Relaxed structures: MnCo2Ni

In MnCo2Ni, a fraction x of the Co atoms was replaced by Cu. Every composition used one cell of 8 atoms with 4 of these sites, and the atoms and the lattice relaxed.

MnCo2Ni (P4/mmm), spin-polarized, relaxed in BEEF-vdW (VASP) (doubtful):
{"group": "P4/mmm", "cell": {"a": 3.52, "c": 3.725}, "sites": [["Co", "2e", 0, 0.5, 0.5], ["Mn", "1a", 0, 0, 0], ["Ni", "1c", 0.5, 0.5, 0]]}

Mn2Co3CuNi2 (Fmmm), spin-polarized, relaxed in BEEF-vdW (VASP) (doubtful):
{"group": "Fmmm", "cell": {"a": 6.968, "b": 7.259, "c": 7.415}, "sites": [["Co", "4a", 0, 0, 0], ["Co", "8e", 0.25, 0.25, 0], ["Cu", "4b", 0, 0, 0.5], ["Mn", "8c", 0, 0.25, 0.25], ["Ni", "8d", 0.25, 0, 0.25]]}

MnCoCuNi (Pmmm), spin-polarized, relaxed in PBEsol (VASP):
{"group": "Pmmm", "cell": {"a": 3.386, "b": 3.544, "c": 3.643}, "sites": [["Co", "1f", 0.5, 0.5, 0], ["Cu", "1g", 0, 0.5, 0.5], ["Mn", "1a", 0, 0, 0], ["Ni", "1d", 0.5, 0, 0.5]]}

MnCoCuNi (Pmmm), spin-polarized, relaxed in BEEF-vdW (VASP) (doubtful):
{"group": "Pmmm", "cell": {"a": 3.567, "b": 3.615, "c": 3.702}, "sites": [["Co", "1f", 0.5, 0.5, 0], ["Cu", "1d", 0.5, 0, 0.5], ["Mn", "1a", 0, 0, 0], ["Ni", "1g", 0, 0.5, 0.5]]}

MnCoCuNi (Pmmm), spin-polarized, relaxed in r2SCAN (VASP) (doubtful):
{"group": "Pmmm", "cell": {"a": 3.445, "b": 3.662, "c": 3.714}, "sites": [["Co", "1d", 0.5, 0, 0.5], ["Cu", "1f", 0.5, 0.5, 0], ["Mn", "1a", 0, 0, 0], ["Ni", "1g", 0, 0.5, 0.5]]}

MnCoCuNi (Pmmm), spin-polarized, relaxed in TM (VASP):
{"group": "Pmmm", "cell": {"a": 3.482, "b": 3.534, "c": 3.654}, "sites": [["Co", "1f", 0.5, 0.5, 0], ["Cu", "1d", 0.5, 0, 0.5], ["Mn", "1a", 0, 0, 0], ["Ni", "1g", 0, 0.5, 0.5]]}

Mn2CoCu3Ni2 (Fmmm), spin-polarized, relaxed in BEEF-vdW (VASP):
{"group": "Fmmm", "cell": {"a": 7.19, "b": 7.332, "c": 7.362}, "sites": [["Co", "4b", 0, 0, 0.5], ["Cu", "4a", 0, 0, 0], ["Cu", "8d", 0.25, 0, 0.25], ["Mn", "8e", 0.25, 0.25, 0], ["Ni", "8c", 0, 0.25, 0.25]]}

MnCu2Ni (P4/mmm), spin-polarized, relaxed in PBEsol (VASP):
{"group": "P4/mmm", "cell": {"a": 3.565, "c": 3.645}, "sites": [["Cu", "2e", 0, 0.5, 0.5], ["Mn", "1a", 0, 0, 0], ["Ni", "1c", 0.5, 0.5, 0]]}

MnCu2Ni (P4/mmm), spin-polarized, relaxed in BEEF-vdW (VASP):
{"group": "P4/mmm", "cell": {"a": 3.65, "c": 3.748}, "sites": [["Cu", "2e", 0, 0.5, 0.5], ["Mn", "1a", 0, 0, 0], ["Ni", "1c", 0.5, 0.5, 0]]}

MnCu2Ni (P4/mmm), spin-polarized, relaxed in r2SCAN (VASP):
{"group": "P4/mmm", "cell": {"a": 3.585, "c": 3.711}, "sites": [["Cu", "2e", 0, 0.5, 0.5], ["Mn", "1a", 0, 0, 0], ["Ni", "1c", 0.5, 0.5, 0]]}
